Computed properties of LiSc2BiO6 (R3)

This crystal was derived from LiSc2BiO6 (R3) by rearranging the Sc and Bi atoms into a pattern of space group R3.

Method
Our DFT code relaxed the cell in HSE06, with our DFT code's soft PAW datasets, plane waves to 420 eV, Gaussian smearing of 0.02 eV. A copy was also relaxed with r2SCAN (our DFT code) and the machine-learned potential MACE-MPA-0.

Computing times, on virtual CPUs of a shared AMD EPYC server
Method | k-points | One run
HSE06 (our DFT code) | 5×5×5 | 2.6 min on 6 CPUs
r2SCAN (our DFT code) | 5×5×5 | 2.4 min on 1 CPU
r2SCAN+D3(BJ) (our DFT code) | 5×5×5 | 72 s on 1 CPU
PBE0 (our DFT code) | 3×3×3 | 95 s on 2 CPUs
MACE-MPA-0 | n/a | under 1 s on 1 CPU
One run is the wall time to compute the 20-atom cell from scratch, at fixed geometry with those k-points, plus any analysis of its bands, orbitals and charges, which differs between methods.

Spin-orbit coupling is left out of the properties listed below, though the crystal holds Bi.

Properties
Method | Band gap (eV) | Formation energy (eV/atom) | Volume per atom (Å³) | Bulk modulus (GPa)
HSE06 | 1.64 | −2.340 | 12.35 | n/a
r2SCAN | 0.56 | −2.483 | 12.32 | n/a
MACE-MPA-0 | n/a | −2.447 | 13.04 | 86

PBE0 typically makes a semiconductor's gap 0.5 eV too wide. The hybrid PBE0 in our DFT code disagrees on the band gap, giving 2.36 eV. HLE17 in the program VASP has no result, as it failed a test of convergence.

Stability
At 0 K, PBEsol in our DFT code finds no imaginary vibration at the zone centre. In HSE06 another ordering, of space group R3, lies 85 meV/atom lower.

Structure
data_LiSc2BiO6
_symmetry_space_group_name_H-M 'R3'
_symmetry_Int_Tables_number 146
_cell_length_a 5.375
_cell_length_b 5.375
_cell_length_c 29.621
_cell_angle_alpha 90
_cell_angle_beta 90
_cell_angle_gamma 120
loop_
_atom_site_label
_atom_site_fract_x
_atom_site_fract_y
_atom_site_fract_z
Li1 0 0 0.0197
Li2 0 0 0.4803
O1 0.0233 0.6664 0.2306
O2 0.3068 0.3126 0.061
O3 0.0237 0.3042 0.3081
O4 0.364 0.05 0.1417
Sc1 0 0 0.3696
Sc2 0 0 0.8494
Sc3 0 0 0.1111
Bi1 0 0 0.6095
Bi2 0 0 0.2595
Sc4 0 0 0.7551